Relaxed structures: Al

Hydrostatic pressure was applied to Al. The atoms and the lattice relaxed at each pressure.

Al (Im-3m), unstable to distortion according to a learned potential, relaxed in r2SCAN (VASP):
{"group": "Im-3m", "cell": {"a": 3.184}, "sites": [["Al", "2a", 0, 0, 0]]}

Al (Im-3m), unstable to distortion according to a learned potential, relaxed in LDA (VASP):
{"group": "Im-3m", "cell": {"a": 3.196}, "sites": [["Al", "2a", 0, 0, 0]]}

Al (Im-3m), unstable to distortion according to a learned potential, relaxed in OFR2 (VASP):
{"group": "Im-3m", "cell": {"a": 3.186}, "sites": [["Al", "2a", 0, 0, 0]]}

Al (Im-3m), unstable to distortion according to a learned potential, relaxed in SCAN (VASP):
{"group": "Im-3m", "cell": {"a": 3.221}, "sites": [["Al", "2a", 0, 0, 0]]}

Al (Im-3m), at 2.5 GPa, relaxed in r2SCAN (VASP):
{"group": "Im-3m", "cell": {"a": 3.154}, "sites": [["Al", "2a", 0, 0, 0]]}

Al (Im-3m), at 2.5 GPa, relaxed in PBEsol (Quantum ESPRESSO):
{"group": "Im-3m", "cell": {"a": 3.18}, "sites": [["Al", "2a", 0, 0, 0]]}

Al (Im-3m), at 2.5 GPa, relaxed in LDA (VASP):
{"group": "Im-3m", "cell": {"a": 3.163}, "sites": [["Al", "2a", 0, 0, 0]]}

Al (Im-3m), at 2.5 GPa, relaxed in OFR2 (VASP):
{"group": "Im-3m", "cell": {"a": 3.154}, "sites": [["Al", "2a", 0, 0, 0]]}

Al (Im-3m), at 2.5 GPa, relaxed in SCAN (VASP):
{"group": "Im-3m", "cell": {"a": 3.189}, "sites": [["Al", "2a", 0, 0, 0]]}

Al (Im-3m), at 5 GPa, relaxed in r2SCAN (VASP):
{"group": "Im-3m", "cell": {"a": 3.128}, "sites": [["Al", "2a", 0, 0, 0]]}

Al (Im-3m), at 5 GPa, relaxed in PBEsol (Quantum ESPRESSO):
{"group": "Im-3m", "cell": {"a": 3.15}, "sites": [["Al", "2a", 0, 0, 0]]}

Al (Im-3m), at 5 GPa, relaxed in LDA (VASP):
{"group": "Im-3m", "cell": {"a": 3.133}, "sites": [["Al", "2a", 0, 0, 0]]}

Al (Im-3m), at 5 GPa, relaxed in OFR2 (VASP):
{"group": "Im-3m", "cell": {"a": 3.126}, "sites": [["Al", "2a", 0, 0, 0]]}

Al (Im-3m), at 5 GPa, relaxed in SCAN (VASP):
{"group": "Im-3m", "cell": {"a": 3.161}, "sites": [["Al", "2a", 0, 0, 0]]}

Al (Im-3m), at 10 GPa, relaxed in r2SCAN (VASP):
{"group": "Im-3m", "cell": {"a": 3.082}, "sites": [["Al", "2a", 0, 0, 0]]}

Al (Im-3m), at 10 GPa, relaxed in PBEsol (Quantum ESPRESSO):
{"group": "Im-3m", "cell": {"a": 3.098}, "sites": [["Al", "2a", 0, 0, 0]]}

Al (Im-3m), at 10 GPa, relaxed in LDA (VASP):
{"group": "Im-3m", "cell": {"a": 3.083}, "sites": [["Al", "2a", 0, 0, 0]]}

Al (Im-3m), at 10 GPa, relaxed in OFR2 (VASP):
{"group": "Im-3m", "cell": {"a": 3.08}, "sites": [["Al", "2a", 0, 0, 0]]}

Al (Im-3m), at 10 GPa, relaxed in SCAN (VASP):
{"group": "Im-3m", "cell": {"a": 3.111}, "sites": [["Al", "2a", 0, 0, 0]]}
